LuTiSO6 (P312)

LuTiSO6 was built from LaTiSO6 (P312; itself made from LaTiTeO6 by substitution) by replacing La by Lu.

VASP relaxed the cell in PBE, with PBE PAW potentials (O, S, Ti_sv, Lu_3), a 520 eV cutoff, Gaussian smearing of 0.1 eV. A copy was also relaxed with the machine-learned potential MACE-MPA-0.

Computing times, on virtual CPUs of a shared server
Method | k-points | One run
PBE (VASP) | 8×8×7 | 76 s on 2 CPUs
r2SCAN (VASP) | 8×8×7 | 3.7 min on 2 CPUs
MACE-MPA-0 | n/a | under 1 s on 1 CPU
One run is the wall time to compute the 9-atom cell from scratch, at fixed geometry with those k-points, plus any analysis of its bands, orbitals and charges, which differs between methods.

A machine-learned potential finds that this structure, once disturbed, distorts and gains at least 108 meV per atom. The density of states is a broadened average over interpolated bands, and can be 20% or more from the value at the Fermi level itself. The formation energy's elemental references include the S8 molecule. PBE (VASP): With the Lu_3 pseudopotential, Lu's bonds to O and F come out up to about 1% shorter than in all-electron runs with the same functional, and volumes up to 4% smaller.

The crystal is trigonal (P312). Its primitive cell in POSCAR format:
LuTiSO6
1.0
4.9493 0 0
-2.4746 4.2862 0
0 0 4.685
O S Ti Lu
6 1 1 1
Direct
0.3178 0.9542 0.7858
0.0458 0.3636 0.7858
0.6364 0.6822 0.7858
0.0458 0.6822 0.2142
0.3178 0.3636 0.2142
0.6364 0.9542 0.2142
0.3333 0.6667 0
0 0 0
0.6667 0.3333 0.5

At 0 K, MACE-MPA-0 finds it unstable, with imaginary vibration in a supercell of 72 atoms (down to 93i cm⁻¹).

Property | PBE | MACE-MPA-0
Formation energy (eV/atom) | −2.187 | −2.355
Volume per atom (Å³) | 11.04 | 10.79
Bulk modulus (GPa) | n/a | 155
Density of states at E_F (states/eV per atom) | 0.48 | n/a

It has no band gap in PBE, and the states at the Fermi level are mainly O p and Ti d.